Computed properties of CaLa2Au (R-3m)

CaLa2Au was derived from CaLa2Ir (R-3m) by replacing Ir by Au.

Method
We optimised the atoms and lattice with plane-wave r2SCAN in our DFT code, keeping the symmetry. For comparison we relaxed it with the hybrid HSE06 (our DFT code), PBEsol (our DFT code) and the machine-learned potential PET-OMat-S.

Computing times, on virtual CPUs of a shared AMD EPYC server
Method | k-points | One run
r2SCAN (our DFT code) | 10×10×10 | 87 s on 1 CPU
r2SCAN (VASP) | 10×10×10 | not given
PBEsol (our DFT code) | 10×10×10 | 50 s on 1 CPU
r2SCAN+rVV10 (VASP) | 10×10×10 | not given
MS-PBEl (VASP) | 10×10×10 | not given
HSE06 (our DFT code) | 8×8×8 | 48 s on 8 CPUs
PET-OMat-S | n/a | under 1 s on 1 CPU
One run is the wall time to compute the 4-atom cell from scratch, at fixed geometry with those k-points, plus any analysis of its bands, orbitals and charges, which differs between methods.

A machine-learned potential finds that this structure, once disturbed, distorts and gains at least 69 meV per atom. The Fermi velocity is from interpolated bands, which at times puts it 10 to 20% too low. HSE06 tends to make a metal's bands too wide and its moments too large, so a GGA is often nearer to measurement. The density of states is a broadened average over interpolated bands, and can be 20% or more from the value at the Fermi level itself.

Structure
The crystal is trigonal (R-3m). Its primitive cell in extended XYZ format, in Å:
4
Lattice="2.0278 3.5123 0 -2.0278 3.5123 0 0 -2.3415 10.4825" pbc="T T T"
Ca 0 0 0
La 0 0 7.194
La 0 4.683 3.288
Au 0 2.342 5.241

Stability
At 0 K, r2SCAN finds no imaginary vibration at the zone centre, though PET-OMat-S finds almost no stiffness against one strain.

Properties
Property | r2SCAN | HSE06 | PBEsol | PET-OMat-S
Formation energy (eV/atom) | −0.308 | −0.272 | −0.228 | −0.276
Volume per atom (Å³) | 37.33 | 38.00 | 34.42 | 36.96
Bulk modulus (GPa) | n/a | 20 | 22 | n/a
Density of states at E_F (states/eV per atom) | 1.28 | 1.15 | 1.23 | n/a
Shear modulus (GPa) | n/a | 6 | 8 | n/a
Debye temperature from elasticity (K) | n/a | 103 | 118 | n/a
Highest phonon at Γ (cm⁻¹) | 123 | 118 | 126 | 121
Mean Fermi velocity (10⁵ m/s) | 2.2 | 2.6 | 2.0 | n/a

It has no band gap in r2SCAN. It has none in HSE06 either.